Orthorhombic MoRuCo5Al from first principles

MoRuCo5Al was modelled from MoIrCo5Al (Amm2; itself made from Co3Al by substitution) by replacing Ir by Ru.

The geometry is from PBEsol (GPAW, 650 eV cutoff) under symmetry constraints. Single-point runs followed with r2SCAN (VASP). Values from the machine-learned potential PET-OMat-S follow a separate relaxation.

Computing times, on virtual CPUs of a shared Intel Xeon server
Method | k-points | One run
PBEsol (GPAW) | 9×8×8 | 1.8 min on 8 CPUs
r2SCAN (VASP) | 9×8×8 | not given
PET-OMat-S | n/a | under 1 s on 1 CPU
PBEsol+DMFT (w2dynamics) | 8×8×8 | not given
One run is the wall time to compute the 8-atom cell from scratch, at fixed geometry with those k-points, plus any analysis of its bands, orbitals and charges, which differs between methods. DMFT's k-points and times are for primitive cells, which can have fewer atoms, and one run covers its bands and all the iterations of its loop.

The properties listed below are for a state with no moment on Co. The density of states is a broadened average over interpolated bands, and can be 20% or more from the value at the Fermi level itself.

The crystal is orthorhombic, Amm2 (No. 38), with a = 4.059 Å, b = 5.087 Å, c = 8.888 Å. Its sites are Al 2a (0, 0, 0.333); Co 4e (1/2, 0.248, 0.420), 2b (1/2, 0, 0.163), 4d (0, 0.242, 0.082); Mo 2b (1/2, 0, 0.661); Ru 2a (0, 0, 0.838).

Method | Formation energy (eV/atom) | Volume per atom (Å³) | Bulk modulus (GPa) | Density of states at E_F (states/eV per atom)
PBEsol | −0.084 | 11.47 | n/a | 1.27
PET-OMat-S | −0.076 | 11.90 | 187 | n/a
r2SCAN | n/a | n/a | n/a | 1.05

It has no band gap in PBEsol, and the states at the Fermi level are mainly Co d. Dynamical mean-field theory (PBEsol+DMFT in w2dynamics; U = 7.3 eV and J = 0.88 eV on Co d; U = 3.2 eV and J = 0.53 eV on Mo d; U = 4.7 eV and J = 0.62 eV on Ru d) describes the paramagnet at 600 K. Such results depend on U and J. The paramagnet is a Fermi liquid. It has a mass enhancement of 1.5 and no large unscreened d moment.

At 0 K, PET-OMat-S finds no imaginary vibration in a supercell of 64 atoms.